Relaxed structures: ScInGa2N4

One point defect at a time was put into ScInGa2N4: N vacancy (next to 3 Ga, 1 In and 2 Sc); Ga-on-Sc antisite; Ga vacancy. The perfect cell has 32 atoms. Its lattice was held, and the atoms relaxed.

A neutral N vacancy (next to 3 Ga, 1 In and 2 Sc) in ScInGa2N4 (C2/m), 32-atom cell, relaxed in r2SCAN:
31
Lattice="4.2184 -1.5672 5.2901 5.1553 4.7015 0.0004 -6.0922 1.5672 5.2892" pbc="T T T"
Ga 2.338 3.115 1.345
N 1.149 1.521 2.044
In -0.443 0.034 2.638
In 4.683 1.56 2.655
N 3.256 -0.067 3.256
N -1.995 1.541 3.343
N 3.228 3.183 3.258
Ga 1.857 1.605 3.983
Ga 7.018 3.157 3.997
Ga 1.838 4.674 3.977
N 0.508 3.147 4.641
N 0.555 -0.006 4.71
N -4.62 1.575 4.695
N 5.669 1.57 4.71
Sc 4.183 3.14 5.235
Sc 4.228 -0.018 5.252
Sc -0.919 1.595 5.251
Sc -0.953 4.697 5.258
N -2.381 3.13 5.91
N 7.908 3.195 5.913
N 2.728 4.638 5.91
Ga -3.72 1.581 6.625
Ga 1.349 -0.103 6.666
Ga 1.327 3.245 6.673
N 0.193 1.575 7.267
N 5.299 3.149 7.315
N 0.091 4.707 7.305
In 3.627 1.562 7.718
In 3.769 4.669 7.927
N 2.197 3.16 8.626
Ga 0.941 1.559 9.273

A neutral N vacancy (next to 3 Ga, 1 In and 2 Sc) in ScInGa2N4 (C2/m), 32-atom cell, relaxed in PBEsol:
31
Lattice="4.213 -1.565 5.2828 5.1436 4.695 0.0044 -6.0743 1.565 5.2739" pbc="T T T"
Ga 2.348 3.118 1.313
N 1.087 1.535 1.989
In -0.468 0.008 2.633
In 4.679 1.56 2.663
N 3.184 0.008 3.346
N -1.983 1.532 3.345
N 3.18 3.106 3.349
Ga 1.791 1.6 3.882
Ga 7.015 3.149 3.989
Ga 1.826 4.651 3.966
N 0.574 0.019 4.696
N -4.61 1.554 4.676
N 5.66 1.57 4.702
N 0.558 3.113 4.664
Sc -0.923 1.609 5.247
Sc 4.259 3.205 5.247
Sc -0.93 4.675 5.238
Sc 4.275 -0.065 5.26
N -2.39 3.125 5.904
N 7.902 3.122 5.915
N 2.752 4.676 5.916
Ga -3.701 1.569 6.601
Ga 1.347 3.234 6.642
Ga 1.382 -0.082 6.654
N 0.18 1.574 7.271
N 5.294 3.13 7.287
N 0.113 4.713 7.286
In 3.579 1.568 7.629
In 3.762 4.688 7.919
N 2.221 3.16 8.613
Ga 0.945 1.564 9.247

A neutral Ga-on-Sc antisite in ScInGa2N4 (C2/m), 32-atom cell, relaxed in r2SCAN:
{"group": "P-1", "cell": {"a": 6.945, "b": 6.977, "c": 8.219, "alpha": 65.22, "beta": 89.82, "gamma": 72.74}, "sites": [["Ga", "1h", 0.5, 0.5, 0.5], ["Ga", "2i", 0.0706, 0.6232, 0.311], ["Ga", "2i", 0.1851, 0.8815, 0.9317], ["Ga", "2i", 0.3092, 0.1363, 0.5595], ["Ga", "2i", 0.4399, 0.3763, 0.1917], ["In", "2i", 0.127, 0.7497, 0.6245], ["In", "2i", 0.3746, 0.2523, 0.8746], ["N", "2i", 0.0398, 0.0717, 0.6618], ["N", "2i", 0.0841, 0.1825, 0.9675], ["N", "2i", 0.1652, 0.3139, 0.2832], ["N", "2i", 0.2181, 0.4366, 0.5811], ["N", "2i", 0.2898, 0.5699, 0.9131], ["N", "2i", 0.3408, 0.6757, 0.2248], ["N", "2i", 0.4215, 0.805, 0.5339], ["N", "2i", 0.4573, 0.9345, 0.8356], ["Sc", "1c", 0, 0.5, 0], ["Sc", "2i", 0.2569, 0.9932, 0.2545]]}

A neutral Ga-on-Sc antisite in ScInGa2N4 (C2/m), 32-atom cell, relaxed in PBEsol:
{"group": "P-1", "cell": {"a": 6.936, "b": 6.964, "c": 8.195, "alpha": 65.27, "beta": 89.82, "gamma": 72.72}, "sites": [["Ga", "1h", 0.5, 0.5, 0.5], ["Ga", "2i", 0.0694, 0.6231, 0.3106], ["Ga", "2i", 0.1858, 0.881, 0.9328], ["Ga", "2i", 0.3091, 0.1346, 0.5594], ["Ga", "2i", 0.4401, 0.3764, 0.1917], ["In", "2i", 0.1268, 0.7498, 0.6246], ["In", "2i", 0.3745, 0.2522, 0.8747], ["N", "2i", 0.0396, 0.0719, 0.6621], ["N", "2i", 0.0843, 0.1825, 0.9684], ["N", "2i", 0.1651, 0.3135, 0.2823], ["N", "2i", 0.2179, 0.4364, 0.5809], ["N", "2i", 0.2897, 0.5698, 0.9136], ["N", "2i", 0.3404, 0.6761, 0.2245], ["N", "2i", 0.4212, 0.8058, 0.5338], ["N", "2i", 0.4575, 0.9344, 0.8354], ["Sc", "1c", 0, 0.5, 0], ["Sc", "2i", 0.2565, 0.9934, 0.2542]]}

A neutral Ga vacancy in ScInGa2N4 (C2/m), 32-atom cell, spin-polarized, relaxed in r2SCAN:
31
Lattice="4.2184 -1.5672 5.2901 5.1553 4.7015 0.0004 -6.0922 1.5672 5.2892" pbc="T T T"
Ga 2.403 3.097 1.323
N 0.985 1.69 2.091
In -0.396 -0.005 2.638
N -1.989 1.564 3.289
N 3.194 3.126 3.271
N 3.168 0.006 3.514
Ga 7.02 3.132 3.927
Ga 1.846 1.544 3.972
Ga 1.844 4.758 3.98
N -4.665 1.58 4.511
N 0.53 -0.003 4.673
N 5.722 1.544 4.677
N 0.547 3.147 4.683
Sc -1.064 1.571 5.294
Sc 4.254 3.103 5.27
Sc -0.832 4.746 5.331
Sc 4.345 -0.03 5.391
N -2.326 3.267 5.822
N 2.82 4.579 5.831
N 2.732 1.555 5.917
N 7.935 3.155 5.927
Ga 1.439 -0.003 6.596
Ga 1.418 3.181 6.578
N 0.083 1.555 7.264
N 5.295 3.14 7.273
N 0.022 4.563 7.354
In -1.505 0.042 7.865
In -1.513 3.053 7.901
In 3.726 1.614 7.959
N 2.213 3.14 8.542
Ga 0.893 1.546 9.29

A neutral Ga vacancy in ScInGa2N4 (C2/m), 32-atom cell, spin-polarized, relaxed in PBEsol (doubtful):
31
Lattice="4.213 -1.565 5.2828 5.1436 4.695 0.0044 -6.0743 1.565 5.2739" pbc="T T T"
Ga 2.403 3.093 1.316
N 0.986 1.691 2.087
In -0.386 -0.005 2.626
N -1.978 1.557 3.281
N 3.186 3.132 3.273
N 3.162 0.015 3.519
Ga 7.003 3.133 3.924
Ga 1.841 1.543 3.965
Ga 1.84 4.75 3.971
N -4.663 1.575 4.502
N 0.529 -0.002 4.67
N 5.704 1.543 4.68
N 0.545 3.138 4.678
Sc -1.057 1.569 5.284
Sc 4.254 3.097 5.264
Sc -0.811 4.739 5.332
Sc 4.341 -0.031 5.379
N -2.312 3.256 5.793
N 2.823 4.576 5.82
N 2.736 1.559 5.906
N 7.926 3.144 5.912
Ga 1.442 -0.001 6.588
Ga 1.419 3.174 6.57
N 0.098 1.547 7.242
N 5.293 3.137 7.258
N 0.02 4.55 7.34
In -1.501 0.047 7.852
In 3.727 1.614 7.946
In -1.506 3.047 7.881
N 2.206 3.13 8.53
Ga 0.892 1.541 9.27
